Ba3SrCaO5 (Cm)

This crystal was derived from Sr4CaO5 (I4/m) by replacing 75% of the Sr by Ba in an ordered pattern.

How was it computed?
Structure relaxed by r2SCAN in a DFT program. Relaxed separately: the hybrid HSE06, PBEsol and the hybrid HSEsol+SOC.

Computing times, on virtual CPUs of a shared AMD EPYC server
Method | k-points | One run
r2SCAN | 5×5×5 | 1.7 min on 1 CPU
PBEsol | 5×5×5 | 66 s on 1 CPU
HSE06 | 3×3×3 | 86 s on 1 CPU
HSEsol+SOC | 3×3×3 | 5.8 min on 4 CPUs
One run is the wall time to compute the 10-atom cell from scratch, at fixed geometry with those k-points, plus any analysis of its bands, orbitals and charges, which differs between methods. Semilocal runs correct the energies, forces and stresses of HSE06 and HSEsol+SOC for a coarse k-mesh, and a single run's time leaves them out.

HSEsol is HSE06's screened hybrid on PBEsol in place of PBE. The HSE06 k-mesh is coarse, which can put its gap about 0.05 eV off.

Where are the atoms?
The crystal is monoclinic, Cm (No. 8), with a = 11.825 Å, b = 5.352 Å, c = 8.387 Å, β = 134.4°. Its sites are O 2a (0.5123, 0, 0.008), 2a (0.2748, 0, 0.184), 2a (0.7316, 0, 0.832), 2a (0.9028, 0, 0.610), 2a (0.0793, 0, 0.360); Ca 2a (0.0035, 0, 0.009); Ba 2a (0.5990, 0, 0.397), 2a (0.3979, 0, 0.601), 2a (0.2044, 0, 0.808); Sr 2a (0.7944, 0, 0.191). Ba has 6 O at 2.63 to 2.94 Å; Sr has 6 O at 2.51 to 2.77 Å; Ca has 6 O at 2.40 to 2.68 Å.

What is known of its stability?
At 0 K, r2SCAN finds it unstable, with imaginary vibration at the zone centre (down to 119i cm⁻¹).

What does the calculation predict?
Property | r2SCAN | HSE06 | PBEsol | HSEsol+SOC
Band gap (eV) | 2.75 | 3.72 | 2.26 | 3.48
Formation energy (eV/atom) | −2.832 | −2.625 | −2.673 | n/a
Volume per atom (Å³) | 18.97 | 18.89 | 18.53 | 18.31
Harmonic-mean electron mass (m_e) | n/a | n/a | 0.589 | n/a
Long-wavelength refractive index | 1.95 | n/a | 2.05 | n/a

In r2SCAN the gap is nearly direct; the valence edge is mainly O p; the conduction edge is mainly Ba d.